Relaxed structures: AlPS3Se

In AlPS3Se, a fraction x of the Al atoms was replaced by Ga. Every composition used one cell of 24 atoms with 4 of these sites, and the atoms and the lattice relaxed.

AlPS3Se (P1), relaxed in r2SCAN (VASP):
24
Lattice="-5.6223 -5.743 0.0028 -0.018 -0.2401 -8.8192 8.458 -2.7354 4.4244" pbc="T T T"
Se -1.344 -4.322 -7.72
S 1.227 -1.767 -7.685
P 0.007 -2.992 -6.582
S 1.237 -4.222 -5.499
S -1.248 -1.766 -5.513
S 4.382 -1.758 -5.506
Al -2.816 -2.996 -4.417
Al 2.814 -2.988 -4.41
Se 1.484 -7.066 -3.302
S -1.575 -4.519 -3.274
S 4.055 -4.511 -3.267
Se 1.477 -1.331 -3.312
P -2.795 -5.743 -2.171
P 2.835 -5.735 -2.165
S -1.565 -6.973 -1.088
S 4.065 -6.965 -1.081
S -4.05 -4.517 -1.102
S 1.58 -4.509 -1.095
Al 0.012 -5.739 0.001
Al 0.004 -0.004 -0.009
S 1.253 -7.262 1.144
Se 4.305 -4.074 1.106
P 5.655 -2.743 2.243
S 6.885 -3.973 3.327

AlPS3Se (P1), relaxed in PBEsol (VASP):
24
Lattice="-5.5534 -5.6737 0.0115 -0.0137 -0.2278 -8.7234 8.3425 -2.6975 4.3751" pbc="T T T"
Se -1.386 -4.238 -7.651
S 1.268 -1.741 -7.6
P 0.01 -2.948 -6.51
S 1.211 -4.221 -5.431
S -1.218 -1.689 -5.433
S 4.338 -1.676 -5.429
Al -2.782 -2.959 -4.365
Al 2.775 -2.946 -4.362
Se 1.401 -6.948 -3.28
Se 1.398 -1.288 -3.295
S -1.502 -4.464 -3.233
S 4.055 -4.451 -3.229
P -2.76 -5.671 -2.142
P 2.796 -5.658 -2.138
S -1.559 -6.943 -1.063
S 3.997 -6.931 -1.059
S -3.988 -4.412 -1.066
S 1.568 -4.399 -1.062
Al 0.005 -5.669 0.006
Al 0.002 -0.008 -0.009
S 1.285 -7.174 1.138
Se 4.184 -3.998 1.076
P 5.58 -2.707 2.218
S 6.781 -3.98 3.297

Al3GaP4S12Se4 (P1), relaxed in PBEsol (VASP):
24
Lattice="-5.5348 -5.6556 0.0121 -0.0108 -0.2289 -8.7664 8.3201 -2.6948 4.3935" pbc="T T T"
Se -1.382 -4.217 -7.695
S 1.282 -1.735 -7.609
P 0.014 -2.94 -6.535
S 1.215 -4.219 -5.464
S -1.212 -1.683 -5.455
S 4.34 -1.677 -5.455
Al -2.77 -2.952 -4.383
Al 2.775 -2.946 -4.387
Ga 8.304 -2.926 -4.371
Se 1.386 -6.931 -3.273
Se 1.394 -1.293 -3.322
S -1.489 -4.451 -3.243
S 4.053 -4.449 -3.247
P -2.752 -5.66 -2.159
P 2.795 -5.645 -2.142
S -1.557 -6.929 -1.068
S 3.989 -6.92 -1.061
S -3.974 -4.388 -1.098
S 1.562 -4.382 -1.076
Al 0.002 -5.649 0.004
S 1.287 -7.147 1.135
Se 4.171 -3.994 1.084
P 5.571 -2.702 2.218
S 6.77 -3.988 3.275

AlGaP2S6Se2 (P1), relaxed in r2SCAN (VASP):
24
Lattice="-5.6063 -5.727 0.0048 -0.0153 -0.239 -8.8701 8.4357 -2.731 4.4473" pbc="T T T"
Se -1.339 -4.305 -7.767
S 1.248 -1.765 -7.706
P 0.01 -2.982 -6.62
S -1.236 -1.742 -5.566
S 1.237 -4.215 -5.531
S 4.375 -1.755 -5.538
Al 2.807 -2.98 -4.432
Se 1.462 -7.045 -3.302
S -1.548 -4.509 -3.269
S 4.048 -4.501 -3.285
Se 1.472 -1.322 -3.335
P -2.785 -5.726 -2.182
P 2.831 -5.723 -2.178
S -1.559 -6.959 -1.094
S 4.053 -6.973 -1.119
S -4.031 -4.486 -1.128
S 1.58 -4.499 -1.1
Al 0.012 -5.724 0.005
Ga 5.623 -5.714 0.01
Se 4.272 -4.062 1.13
S 1.253 -7.245 1.152
P 5.642 -2.74 2.255
S 6.864 -3.99 3.314
Ga 8.433 -2.731 4.442

AlGaP2S6Se2 (P1), relaxed in PBEsol (VASP):
24
Lattice="-5.5184 -5.6389 0.0124 -0.0081 -0.2304 -8.809 8.2983 -2.6899 4.4115" pbc="T T T"
Ga -0.012 -0.234 -8.805
Se -1.377 -4.213 -7.742
S 1.286 -1.731 -7.641
P 0.013 -2.939 -6.574
S 1.209 -4.214 -5.49
S -1.206 -1.669 -5.508
S 4.325 -1.668 -5.491
Ga -2.767 -2.938 -4.394
Al 2.764 -2.934 -4.411
Se 1.383 -6.92 -3.286
S 4.046 -4.432 -3.272
Se 1.386 -1.279 -3.344
S -1.469 -4.435 -3.23
P -2.743 -5.643 -2.163
P 2.795 -5.63 -2.163
S -1.546 -6.918 -1.08
S 3.987 -6.918 -1.102
S -3.961 -4.373 -1.097
S 1.57 -4.372 -1.081
Al 0.009 -5.639 0
S 1.291 -7.136 1.139
Se 4.146 -3.985 1.113
P 5.559 -2.696 2.235
S 6.75 -3.984 3.297

AlGa3P4S12Se4 (P1), relaxed in PBEsol (VASP):
24
Lattice="-5.5002 -5.622 0.0133 -0.0051 -0.2314 -8.848 8.2769 -2.6882 4.4277" pbc="T T T"
Se -1.372 -4.208 -7.773
S 1.288 -1.721 -7.684
P 0.022 -2.932 -6.612
S 1.217 -4.22 -5.55
S -1.187 -1.666 -5.528
S 4.317 -1.658 -5.545
Ga -2.751 -2.935 -4.414
Ga 2.753 -2.924 -4.418
Ga 8.261 -2.918 -4.416
Se 1.379 -6.893 -3.308
S 4.054 -4.422 -3.26
Se 1.368 -1.275 -3.336
S -1.455 -4.431 -3.245
P -2.729 -5.627 -2.164
P 2.792 -5.618 -2.168
S -1.54 -6.905 -1.078
S 3.985 -6.912 -1.114
S -3.953 -4.354 -1.109
S 1.57 -4.361 -1.081
Al 0.014 -5.627 0.003
S 1.296 -7.119 1.148
Se 4.135 -3.984 1.104
P 5.54 -2.697 2.237
S 6.726 -3.982 3.31

GaPS3Se (P1), relaxed in r2SCAN (VASP):
24
Lattice="-5.5882 -5.7095 0.0048 -0.0131 -0.2402 -8.9196 8.4166 -2.7307 4.4696" pbc="T T T"
Se -1.352 -4.294 -7.792
S 1.25 -1.765 -7.751
P 0.016 -2.979 -6.657
S 1.233 -4.231 -5.591
S -1.227 -1.739 -5.597
S 4.375 -1.737 -5.594
Ga 2.798 -2.972 -4.452
Ga 8.4 -2.97 -4.448
Se 1.462 -7.026 -3.327
S -1.537 -4.5 -3.289
S 4.065 -4.498 -3.285
Se 1.449 -1.319 -3.335
P -2.771 -5.713 -2.195
P 2.831 -5.711 -2.191
S -1.555 -6.966 -1.129
S 4.047 -6.964 -1.125
S -4.015 -4.473 -1.135
S 1.588 -4.471 -1.131
Ga 0.01 -5.706 0.01
Ga 5.613 -5.704 0.014
Se 4.263 -4.052 1.131
S 1.277 -7.232 1.177
P 5.631 -2.736 2.267
S 6.848 -3.989 3.332

GaPS3Se (P1), relaxed in PBEsol (VASP):
24
Lattice="-5.4875 -5.6103 0.0133 -0.0021 -0.2333 -8.8877 8.2614 -2.6864 4.4444" pbc="T T T"
Se -1.379 -4.202 -7.784
S 1.293 -1.729 -7.719
P 0.027 -2.928 -6.633
S 1.215 -4.217 -5.568
S -1.19 -1.659 -5.562
S 4.312 -1.658 -5.565
Ga 2.752 -2.923 -4.438
Ga 8.254 -2.922 -4.441
Se 1.381 -6.889 -3.336
S -1.45 -4.417 -3.268
S 4.052 -4.416 -3.271
Se 1.366 -1.28 -3.347
P -2.716 -5.616 -2.183
P 2.786 -5.615 -2.186
S -1.527 -6.906 -1.117
S 3.975 -6.905 -1.12
S -3.932 -4.348 -1.111
S 1.57 -4.347 -1.114
Ga 0.009 -5.612 0.013
Ga 5.511 -5.611 0.01
Se 4.125 -3.967 1.101
S 1.309 -7.104 1.179
P 5.531 -2.693 2.251
S 6.719 -3.983 3.317
